Relaxed structures: Cr2TiO4

In Cr2TiO4, one Ti atom in 4 was replaced by V, Ga or Nb. All runs used one cell of 28 atoms, in which the atoms and the lattice relaxed.

Cr2TiO4 (C2/c), spin-polarized, relaxed in r2SCAN:
{"group": "C2/c", "cell": {"a": 8.088, "b": 8.039, "c": 6.72, "beta": 126.97}, "sites": [["Cr", "4a", 0, 0, 0], ["Cr", "4d", 0.25, 0.25, 0.5], ["O", "8f", 0.0333, 0.2446, 0.5536], ["O", "8f", 0.2297, 0.4945, 0.446], ["Ti", "4e", 0, 0.375, 0.75]]}

Cr2TiO4 (C2/c), spin-polarized, relaxed in PBE0:
{"group": "C2/c", "cell": {"a": 8.06, "b": 8.03, "c": 6.849, "beta": 126.03}, "sites": [["Cr", "4a", 0, 0, 0], ["Cr", "4d", 0.25, 0.25, 0.5], ["O", "8f", 0.0373, 0.2445, 0.5622], ["O", "8f", 0.225, 0.4944, 0.4375], ["Ti", "4e", 0, 0.375, 0.75]]}

V substituting for Ti in Cr2TiO4 (C2/c), 1 in 4, spin-polarized, relaxed in r2SCAN:
28
Lattice="-2.8564 2.8564 5.3626 2.8502 -2.8502 5.3555 5.665 5.665 0" pbc="T T T"
Ti 0.001 0.001 0
O 1.476 2.823 1.623
O 4.184 2.853 1.621
Ti -0.016 2.84 2.681
Ti 5.676 2.826 2.678
O -0.011 1.353 3.743
O 5.674 4.314 3.735
Cr 1.428 0.011 4.014
Cr 4.263 0.003 4.01
Cr 4.231 5.646 4.014
Cr 1.407 5.666 4.03
O 2.842 -1.355 4.301
O 2.854 1.372 4.292
O 2.818 4.296 4.318
O 2.826 7.022 4.317
V 2.814 2.82 5.359
O -1.361 2.849 6.417
O 4.29 2.824 6.4
O 7.016 2.832 6.401
O 1.366 2.86 6.426
Cr 0.005 1.434 6.704
Cr 5.66 1.413 6.688
Cr 5.64 4.238 6.704
Cr -0.003 4.269 6.708
O 1.347 -0.004 6.975
O 4.308 5.68 6.983
O 2.817 1.482 9.095
O 2.846 4.19 9.097

V substituting for Ti in Cr2TiO4 (C2/c), 1 in 4, spin-polarized, relaxed in PBEsol (doubtful: it relaxed to a cell whose proportions differ from the given one's by over 8%):
28
Lattice="-2.8064 2.8064 5.6425 2.7993 -2.7993 5.6339 5.5526 5.5526 0" pbc="T T T"
Ti 5.551 5.551 0
Cr 2.794 1.366 1.457
Cr 2.756 4.199 1.451
O 1.461 2.769 1.751
O 4.085 2.797 1.756
Ti -0.018 2.788 2.821
Ti 5.57 2.771 2.817
O -0.015 1.311 3.891
O 5.567 4.244 3.892
Cr 1.421 0.019 4.179
Cr 4.122 5.528 4.17
Cr 1.393 5.563 4.192
O 2.785 -1.324 4.566
O 2.8 1.338 4.565
O 2.752 4.22 4.601
O 2.768 6.881 4.572
V 2.757 2.764 5.638
O -1.331 2.792 6.71
O 1.331 2.807 6.712
O 4.213 2.759 6.676
O 6.874 2.775 6.704
Cr 0.012 1.428 7.097
Cr 5.521 4.129 7.106
O 1.304 -0.008 7.385
O 4.237 5.574 7.385
O 2.762 1.468 9.526
O 2.79 4.092 9.52
Cr 1.359 2.801 9.819

V substituting for Ti in Cr2TiO4 (C2/c), 1 in 4, spin-polarized, relaxed in PBE0:
28
Lattice="-2.8411 2.8411 5.5792 2.8378 -2.8378 5.5749 5.6547 5.6547 0" pbc="T T T"
Ti 0 0 0
O 1.476 2.816 1.748
O 4.176 2.844 1.748
Ti -0.011 2.83 2.79
Ti 5.664 2.826 2.787
O -0.012 1.349 3.837
O 5.666 4.307 3.834
Cr 1.42 0.013 4.185
Cr 4.251 0.01 4.183
Cr 1.406 5.648 4.192
Cr 4.232 5.638 4.187
O 2.834 -1.344 4.54
O 2.838 1.376 4.528
O 2.817 4.281 4.538
O 2.822 7.001 4.549
V 2.818 2.822 5.577
O -1.348 2.838 6.614
O 1.373 2.841 6.626
O 4.278 2.821 6.617
O 6.997 2.825 6.605
Cr 0.01 1.424 6.969
Cr 5.645 1.409 6.963
Cr 5.634 4.235 6.967
Cr 0.006 4.254 6.971
O 1.346 -0.008 7.317
O 4.303 5.669 7.32
O 2.812 1.479 9.406
O 2.84 4.179 9.407

V substituting for Ti in Cr2TiO4 (C2/c), 1 in 4, spin-polarized, relaxed in HSE06:
28
Lattice="-2.8367 2.8367 5.6343 2.8334 -2.8334 5.6299 5.647 5.647 0" pbc="T T T"
Ti 0 0 0
O 1.475 2.812 1.775
O 4.169 2.84 1.775
Ti -0.011 2.826 2.817
Ti 5.656 2.822 2.815
O -0.012 1.346 3.866
O 5.658 4.302 3.863
Cr 1.418 0.013 4.227
Cr 4.245 0.01 4.225
Cr 1.404 5.64 4.233
Cr 4.227 5.63 4.229
O 2.831 -1.34 4.595
O 2.834 1.373 4.583
O 2.814 4.277 4.592
O 2.818 6.989 4.603
V 2.815 2.818 5.632
O -1.343 2.834 6.669
O 1.37 2.837 6.682
O 4.273 2.817 6.672
O 6.985 2.821 6.661
Cr 0.01 1.422 7.038
Cr 5.636 1.408 7.031
Cr 0.007 4.248 7.04
Cr 5.626 4.23 7.035
O 1.342 -0.009 7.398
O 4.299 5.662 7.402
O 2.808 1.479 9.489
O 2.836 4.172 9.489

Ga substituting for Ti in Cr2TiO4 (C2/c), 1 in 4, spin-polarized, relaxed in r2SCAN:
{"group": "C222", "cell": {"a": 8.196, "b": 9.411, "c": 8.152}, "sites": [["Cr", "8l", 0.1241, 0.3751, 0.8737], ["Cr", "8l", 0.1266, 0.1262, 0.6242], ["Ga", "2c", 0, 0.5, 0.5], ["O", "8l", 0.1194, 0.1319, 0.3778], ["O", "8l", 0.1205, 0.3625, 0.1216], ["O", "8l", 0.1305, 0.114, 0.8713], ["O", "8l", 0.131, 0.3819, 0.629], ["Ti", "2a", 0, 0, 0], ["Ti", "4k", 0.25, 0.25, 0.2525]]}

Ga substituting for Ti in Cr2TiO4 (C2/c), 1 in 4, spin-polarized, relaxed in PBEsol (doubtful: it relaxed to a cell whose proportions differ from the given one's by over 8%):
{"group": "C222", "cell": {"a": 8.174, "b": 9.219, "c": 8.026}, "sites": [["Cr", "8l", 0.1243, 0.3753, 0.375], ["Cr", "8l", 0.1254, 0.1254, 0.1243], ["Ga", "2b", 0, 0.5, 0], ["O", "8l", 0.1187, 0.3699, 0.624], ["O", "8l", 0.1187, 0.1252, 0.8764], ["O", "8l", 0.132, 0.1205, 0.3731], ["O", "8l", 0.1327, 0.3763, 0.128], ["Ti", "2d", 0, 0, 0.5], ["Ti", "4k", 0.25, 0.25, 0.7523]]}

Nb substituting for Ti in Cr2TiO4 (C2/c), 1 in 4, spin-polarized, relaxed in r2SCAN:
28
Lattice="-2.893 2.893 5.4987 2.861 -2.861 5.4731 5.6632 5.6632 0" pbc="T T T"
Ti 0 0 0
Cr 2.805 1.443 1.432
Cr 2.83 4.272 1.381
O 1.45 2.874 1.687
O 4.179 2.85 1.7
Ti 5.684 2.823 2.737
Ti -0.034 2.859 2.749
O 0.021 1.369 3.812
O 5.643 4.308 3.807
Cr 1.416 -0.025 4.098
Cr 4.234 5.688 4.113
O 2.877 1.31 4.264
O 2.852 -1.377 4.398
O 2.787 4.352 4.389
O 2.812 7.054 4.456
Nb 2.749 2.781 5.486
O 7.022 2.844 6.515
O 4.32 2.819 6.583
O -1.409 2.884 6.574
O 1.278 2.909 6.708
Cr -0.057 1.448 6.874
Cr 5.656 4.266 6.859
O 1.337 0.053 7.16
O 4.276 5.674 7.165
O 2.842 1.482 9.285
O 2.818 4.211 9.272
Cr 1.411 2.837 9.54
Cr 4.24 2.862 9.59

Nb substituting for Ti in Cr2TiO4 (C2/c), 1 in 4, spin-polarized, relaxed in PBEsol (doubtful: it relaxed to a cell whose proportions differ from the given one's by over 8%):
28
Lattice="-2.7849 2.7849 5.9457 2.8133 -2.8133 5.9803 5.5514 5.5514 0" pbc="T T T"
Ti 0.002 0.002 0
Cr 2.748 1.39 1.546
Cr 2.803 4.161 1.512
O 1.453 2.805 1.886
O 4.078 2.765 1.953
Ti -0.011 2.774 2.973
Ti 5.578 2.765 2.99
O 0.038 1.291 4.032
O 5.547 4.215 4.101
Cr 1.403 -0.045 4.441
Cr 4.176 5.57 4.439
O 2.807 1.277 4.799
O 2.799 -1.328 4.923
O 2.764 4.265 4.881
O 2.776 6.877 4.851
Nb 2.771 2.743 5.963
O 4.293 2.736 7.045
O -1.3 2.771 7.003
O 6.905 2.747 7.075
O 1.305 2.779 7.127
Cr -0.017 1.375 7.485
Cr 5.598 4.148 7.487
O 4.243 5.519 7.825
O 1.319 0.01 7.894
O 2.833 1.425 10.04
O 2.793 4.05 9.973
Cr 1.418 2.72 10.379
Cr 4.189 2.775 10.414

Nb substituting for Ti in Cr2TiO4 (C2/c), 1 in 4, spin-polarized, relaxed in PBE0:
28
Lattice="-2.8802 2.8802 5.6293 2.8533 -2.8533 5.6083 5.6676 5.6676 0" pbc="T T T"
Ti 0 0 0
Cr 2.836 4.27 1.43
Cr 2.807 1.436 1.468
O 4.187 2.842 1.773
O 1.453 2.869 1.766
Ti 5.679 2.826 2.804
Ti -0.026 2.855 2.815
O 0.016 1.369 3.863
O 5.647 4.311 3.854
Cr 1.417 -0.022 4.19
Cr 4.24 5.692 4.204
O 2.869 1.316 4.406
O 2.848 -1.375 4.55
O 2.8 4.357 4.492
O 2.82 7.054 4.593
Nb 2.771 2.798 5.619
O 7.027 2.847 6.644
O 4.33 2.827 6.746
O -1.402 2.875 6.688
O 1.289 2.896 6.832
Cr -0.049 1.444 7.047
Cr 5.665 4.267 7.034
O 1.342 0.043 7.375
O 4.284 5.674 7.383
O 2.842 1.48 9.471
O 2.815 4.214 9.465
Cr 1.409 2.834 9.77
Cr 4.243 2.863 9.808

Nb substituting for Ti in Cr2TiO4 (C2/c), 1 in 4, spin-polarized, relaxed in HSE06:
28
Lattice="-2.8748 2.8748 5.6897 2.8484 -2.8484 5.6689 5.6606 5.6606 0" pbc="T T T"
Ti 0 0 0
Cr 2.834 4.264 1.445
Cr 2.803 1.434 1.481
O 4.18 2.838 1.802
O 1.454 2.866 1.795
Ti 5.671 2.823 2.834
Ti -0.024 2.851 2.845
O 0.016 1.364 3.892
O 5.64 4.307 3.885
Cr 1.415 -0.022 4.234
Cr 4.236 5.684 4.248
O 2.863 1.314 4.469
O 2.844 -1.37 4.61
O 2.798 4.353 4.553
O 2.817 7.042 4.653
Nb 2.77 2.796 5.679
O 7.016 2.843 6.706
O -1.396 2.87 6.748
O 4.326 2.825 6.806
O 1.287 2.889 6.889
Cr -0.048 1.441 7.124
Cr 5.658 4.262 7.111
O 1.338 0.042 7.467
O 4.281 5.667 7.474
O 2.839 1.48 9.564
O 2.812 4.206 9.556
Cr 1.407 2.83 9.877
Cr 4.238 2.86 9.914
